Relaxed structures: Hf2VC3

Films of Hf2VC3 with (110) faces were cut to different thicknesses. Each has the bulk's composition, and bare surfaces. Indices refer to the conventional cell of the ordered crystal (I4/mmm). On the cubic axes of the simpler crystal in which V and Hf aren't told apart, (110) is of the type {100}. The in-plane lattice was held at the bulk's, and all atoms relaxed.

The (110) surface of Hf2VC3 (I4/mmm), 4.5 Å film, relaxed in r2SCAN:
12
Lattice="7.0626 -0.0032 0 -1.4452 4.284 0 0 0 15.243" pbc="T T F"
Hf 2.085 0.703 6.507
C 4.314 1.455 6.499
C 1.304 2.826 6.499
Hf 3.532 3.577 6.507
C 0 0 6.587
V -0.723 2.142 6.731
V 0 0 8.512
C 2.026 0.684 8.744
Hf 4.255 1.435 8.736
C -0.723 2.142 8.656
Hf 1.362 2.845 8.736
C 3.591 3.597 8.744

The (110) surface of Hf2VC3 (I4/mmm), 4.5 Å film, relaxed in PBEsol:
12
Lattice="7.0156 -0.001 0 -1.4343 4.2516 0 0 0 15.243" pbc="T T F"
Hf 2.074 0.7 6.514
C 4.287 1.446 6.498
C 1.294 2.804 6.498
Hf 3.508 3.551 6.514
C 0 0 6.583
V -0.717 2.126 6.731
V 0 0 8.512
C 2.011 0.679 8.745
Hf 4.225 1.425 8.729
C -0.717 2.126 8.66
Hf 1.357 2.825 8.729
C 3.57 3.572 8.745

The (110) surface of Hf2VC3 (I4/mmm), 6.7 Å film, relaxed in r2SCAN:
18
Lattice="7.0626 -0.0032 0 -1.4452 4.284 0 0 0 17.4861" pbc="T T F"
C 4.338 1.463 6.448
C 1.28 2.817 6.448
Hf 2.063 0.696 6.521
Hf 3.554 3.585 6.521
C 0 0 6.64
V -0.723 2.142 6.791
V 0 0 8.743
C 2.056 0.694 8.743
Hf 4.23 1.427 8.743
C -0.723 2.142 8.743
Hf 1.387 2.854 8.743
C 3.561 3.587 8.743
V -0.723 2.142 10.695
C 0 0 10.846
Hf 2.063 0.696 10.965
C 4.338 1.463 11.038
C 1.28 2.817 11.038
Hf 3.554 3.585 10.965

The (110) surface of Hf2VC3 (I4/mmm), 6.7 Å film, relaxed in PBEsol:
18
Lattice="7.0156 -0.001 0 -1.4343 4.2516 0 0 0 17.4861" pbc="T T F"
Hf 2.057 0.694 6.538
C 4.307 1.453 6.451
C 1.275 2.798 6.451
Hf 3.525 3.557 6.538
C 0 0 6.65
V -0.717 2.126 6.796
V 0 0 8.743
C 2.041 0.689 8.743
Hf 4.201 1.417 8.743
C -0.717 2.126 8.743
Hf 1.381 2.833 8.743
C 3.54 3.562 8.743
V -0.717 2.126 10.69
C 0 0 10.837
Hf 2.057 0.694 10.948
Hf 3.525 3.557 10.948
C 4.307 1.453 11.035
C 1.275 2.798 11.035

The (110) surface of Hf2VC3 (I4/mmm), 9.0 Å film, relaxed in r2SCAN:
24
Lattice="7.0626 -0.0032 0 -1.4452 4.284 0 0 0 19.7291" pbc="T T F"
C 4.343 1.465 6.439
C 1.274 2.816 6.439
Hf 2.056 0.693 6.51
Hf 3.562 3.587 6.51
C 0 0 6.66
V -0.723 2.142 6.801
C 2.053 0.692 8.709
C -0.723 2.142 8.735
C 3.565 3.588 8.709
V 0 0 8.781
Hf 4.241 1.431 8.757
Hf 1.376 2.85 8.757
V -0.723 2.142 10.948
C 0 0 10.994
Hf 2.099 0.708 10.972
C 4.287 1.446 11.021
C 1.33 2.834 11.021
Hf 3.518 3.573 10.972
V 0 0 12.928
C -0.723 2.142 13.069
Hf 4.284 1.445 13.219
Hf 1.333 2.835 13.219
C 1.997 0.674 13.291
C 3.621 3.607 13.291

The (110) surface of Hf2VC3 (I4/mmm), 9.0 Å film, relaxed in PBEsol:
24
Lattice="7.0156 -0.001 0 -1.4343 4.2516 0 0 0 19.7291" pbc="T T F"
C 4.31 1.454 6.45
C 1.272 2.797 6.45
Hf 2.049 0.691 6.532
Hf 3.533 3.559 6.532
C 0 0 6.674
V -0.717 2.126 6.818
C 2.037 0.687 8.718
C 3.545 3.563 8.718
V 0 0 8.797
Hf 4.211 1.42 8.764
C -0.717 2.126 8.755
Hf 1.371 2.83 8.764
V -0.717 2.126 10.933
C 0 0 10.974
Hf 2.088 0.704 10.965
C 4.262 1.438 11.011
C 1.32 2.813 11.011
Hf 3.493 3.546 10.965
V 0 0 12.911
C -0.717 2.126 13.055
Hf 4.25 1.434 13.197
Hf 1.332 2.817 13.197
C 1.989 0.671 13.279
C 3.593 3.58 13.279
